Relaxed structures: Hf2ZrS3Te3

In Hf2ZrS3Te3, every Hf atom was replaced by Mo, Sn or Pt. Each began in the structure of Hf2ZrS3Te3, and the atoms and the lattice relaxed within its symmetry.

Hf2ZrS3Te3 (P3m1), relaxed in rev-vdW-DF2 (VASP):
{"group": "P3m1", "cell": {"a": 3.757, "c": 19.008}, "sites": [["Hf", "1a", 0, 0, 0.3247], ["Hf", "1a", 0, 0, 0.6585], ["S", "1b", "1/3", "2/3", 0.0976], ["S", "1b", "1/3", "2/3", 0.3981], ["S", "1c", "2/3", "1/3", 0.2518], ["Te", "1b", "1/3", "2/3", 0.7564], ["Te", "1c", "2/3", "1/3", 0.5605], ["Te", "1c", "2/3", "1/3", 0.9249], ["Zr", "1a", 0, 0, 0.0275]]}

Mo2ZrS3Te3 (P3m1), unstable to distortion according to a learned potential, relaxed in rev-vdW-DF2 (VASP):
{"group": "P3m1", "cell": {"a": 3.504, "c": 19.14}, "sites": [["Mo", "1a", 0, 0, 0.3281], ["Mo", "1a", 0, 0, 0.6484], ["S", "1b", "1/3", "2/3", 0.1111], ["S", "1b", "1/3", "2/3", 0.4023], ["S", "1c", "2/3", "1/3", 0.2542], ["Te", "1b", "1/3", "2/3", 0.7451], ["Te", "1c", "2/3", "1/3", 0.5517], ["Te", "1c", "2/3", "1/3", 0.9253], ["Zr", "1a", 0, 0, 0.0337]]}

Sn2ZrS3Te3 (P3m1), relaxed in rev-vdW-DF2 (VASP):
{"group": "P3m1", "cell": {"a": 3.85, "c": 18.971}, "sites": [["S", "1b", "1/3", "2/3", 0.0974], ["S", "1b", "1/3", "2/3", 0.4012], ["S", "1c", "2/3", "1/3", 0.2492], ["Sn", "1a", 0, 0, 0.3246], ["Sn", "1a", 0, 0, 0.6558], ["Te", "1b", "1/3", "2/3", 0.7569], ["Te", "1c", "2/3", "1/3", 0.5551], ["Te", "1c", "2/3", "1/3", 0.9293], ["Zr", "1a", 0, 0, 0.0305]]}

Pt2ZrS3Te3 (P3m1), relaxed in rev-vdW-DF2 (VASP):
{"group": "P3m1", "cell": {"a": 3.81, "c": 16.614}, "sites": [["Pt", "1a", 0, 0, 0.341], ["Pt", "1a", 0, 0, 0.6378], ["S", "1b", "1/3", "2/3", 0.1124], ["S", "1b", "1/3", "2/3", 0.4076], ["S", "1c", "2/3", "1/3", 0.2734], ["Te", "1b", "1/3", "2/3", 0.7292], ["Te", "1c", "2/3", "1/3", 0.5482], ["Te", "1c", "2/3", "1/3", 0.9173], ["Zr", "1a", 0, 0, 0.0331]]}

Pt2ZrS3Te3 (P3m1), held on the lattice of Hf2ZrS3Te3, relaxed in r2SCAN+rVV10 (VASP):
{"group": "P3m1", "cell": {"a": 3.788, "c": 19.146}, "sites": [["Pt", "1a", 0, 0, 0.332], ["Pt", "1a", 0, 0, 0.6365], ["S", "1b", "1/3", "2/3", 0.1112], ["S", "1b", "1/3", "2/3", 0.39], ["S", "1c", "2/3", "1/3", 0.2735], ["Te", "1b", "1/3", "2/3", 0.7157], ["Te", "1c", "2/3", "1/3", 0.5577], ["Te", "1c", "2/3", "1/3", 0.9412], ["Zr", "1a", 0, 0, 0.0423]]}

Pt2ZrS3Te3 (P3m1), held on the lattice of Hf2ZrS3Te3, relaxed in rev-vdW-DF2 (VASP):
{"group": "P3m1", "cell": {"a": 3.757, "c": 19.008}, "sites": [["Pt", "1a", 0, 0, 0.331], ["Pt", "1a", 0, 0, 0.6385], ["S", "1b", "1/3", "2/3", 0.1119], ["S", "1b", "1/3", "2/3", 0.3908], ["S", "1c", "2/3", "1/3", 0.2706], ["Te", "1b", "1/3", "2/3", 0.7214], ["Te", "1c", "2/3", "1/3", 0.5563], ["Te", "1c", "2/3", "1/3", 0.9381], ["Zr", "1a", 0, 0, 0.0413]]}
